Tetragonal TiAu5As from first principles

This crystal was modelled from TiNi5As (P4/mmm) by replacing Ni by Au.

r2SCAN: meta-GGA DFT (VASP), gave the structure
PBEsol: plane-wave DFT (VASP), relaxed for itself
PET-OMat-S: machine-learned potential, relaxed for itself
optPBE-vdW: plane-wave DFT (VASP), at the r2SCAN geometry

Computing times, on virtual CPUs of a shared Intel Xeon server
Method | k-points | One run
r2SCAN (VASP) | 10×10×6 | not given
r2SCAN (GPAW) | 10×10×6 | 6.5 min on 8 CPUs
PBEsol (VASP) | 10×10×6 | not given
optPBE-vdW (VASP) | 10×10×6 | not given
PET-OMat-S | n/a | under 1 s on 1 CPU
PBEsol+DMFT (w2dynamics) | 10×10×6 | not given
One run is the wall time to compute the 7-atom cell from scratch, at fixed geometry with those k-points, plus any analysis of its bands, orbitals and charges, which differs between methods. DMFT's k-points and times are for primitive cells, which can have fewer atoms, and one run covers its bands and all the iterations of its loop.

r2SCAN tends to overstate a metal's moments. optPBE-vdW is a nonlocal van der Waals functional whose exchange was fitted to molecular dimers. The density of states is a broadened average over interpolated bands, and can be 20% or more from the value at the Fermi level itself. The spins were started parallel, and another order may lie lower.

The crystal is tetragonal (P4/mmm). Its primitive cell in POSCAR format:
TiAu5As
1.0
4.1208 0 0
0 4.1208 0
0 0 7.6717
Ti Au As
1 5 1
Direct
0 0 0
0.5 0.5 0
0 0.5 0.2599
0 0.5 0.7401
0.5 0 0.2599
0.5 0 0.7401
0.5 0.5 0.5

Property | r2SCAN | PBEsol | PET-OMat-S | optPBE-vdW
Formation energy (eV/atom) | −0.050 | −0.061 | −0.064 | n/a
Spin moment per atom (μB) | 0.14 | 0.06 | n/a | 0.10
Volume per atom (Å³) | 18.61 | 18.05 | 19.09 | n/a
Bulk modulus (GPa) | n/a | n/a | 107 | n/a
Density of states at E_F (states/eV per atom) | 0.53 | 0.65 | n/a | 0.66

It has no band gap in r2SCAN, and the states at the Fermi level are mainly Ti d and Au d. The hybrid HSE06 in the program VASP has no result, as it failed a test of convergence. Dynamical mean-field theory (PBEsol+DMFT in w2dynamics; U = 3.7 eV and J = 0.57 eV on Ti d; a static U of 2 eV on As p) describes the paramagnet at 600 K. Such results depend on U and J, and some true Mott insulators stay metals. The paramagnet is a Fermi liquid. It has a mass enhancement of 1.4 and no large unscreened d moment.

At 0 K, PET-OMat-S finds no imaginary vibration in a supercell of 28 atoms.